MnFe2S4 (C2/m)

This crystal was built from MnCr2S4 (C2/m) by replacing Cr by Fe.

How was it computed?
The geometry is from PBEsol (VASP, 500 eV cutoff) under symmetry constraints. Single-point runs followed with the hybrid HSE06 (our DFT code). Values from the machine-learned potential SevenNet-0 and r2SCAN (our DFT code) follow a separate relaxation.

Computing times, on virtual CPUs of a shared AMD EPYC server
Method | k-points | One run
PBEsol (VASP) | 6×5×5 | not given
r2SCAN (our DFT code) | 6×5×5 | 70 s on 2 CPUs
HSE06 (our DFT code) | 6×5×5 | 3.3 min on 12 CPUs
HSE12 (our DFT code) | 3×3×3 | 3.3 min on 2 CPUs
HSE06 (VASP) | 3×3×3 | not given
SevenNet-0 | n/a | under 1 s on 1 CPU
One run is the wall time to compute the 14-atom cell from scratch, at fixed geometry with those k-points, plus any analysis of its bands, orbitals and charges, which differs between methods.

The formation energy's elemental references include antiferromagnetic fcc Mn and the S8 molecule. HSE06 tends to make a metal's bands too wide and its moments too large, so a GGA is often nearer to measurement. The density of states is a broadened average over interpolated bands, and can be 20% or more from the value at the Fermi level itself. The spins were started parallel, and another order may lie lower.

Where are the atoms?
The crystal is monoclinic, C2/m (No. 12), with a = 11.035 Å, b = 3.244 Å, c = 5.603 Å, β = 116.9°. Its sites are S 4i (0.1080, 0, 0.448), 4i (0.3606, 0, 0.019); Fe 4i (0.2661, 0, 0.306); Mn 2a (0, 0, 0).

What does the calculation predict?
Property | Method and value
Formation energy (eV/atom) | SevenNet-0 gives −0.546
Spin moment per atom (μB) | HSE06 gives 0.71, r2SCAN gives 1.00
Volume per atom (Å³) | SevenNet-0 gives 12.00
Bulk modulus (GPa) | SevenNet-0 gives 245
Density of states within 0.4 eV of E_F (states/eV per atom) | HSE06 gives 0.18, r2SCAN gives 0.37

LDA in our DFT code has no result, as its electronic state failed the program's own checks. PBEsol+DMFT in the program w2dynamics has no result, as its moments came out too far above those with which the cell was relaxed.

What is known of its stability?
At 0 K, SevenNet-0 finds no imaginary vibration in a supercell of 28 atoms.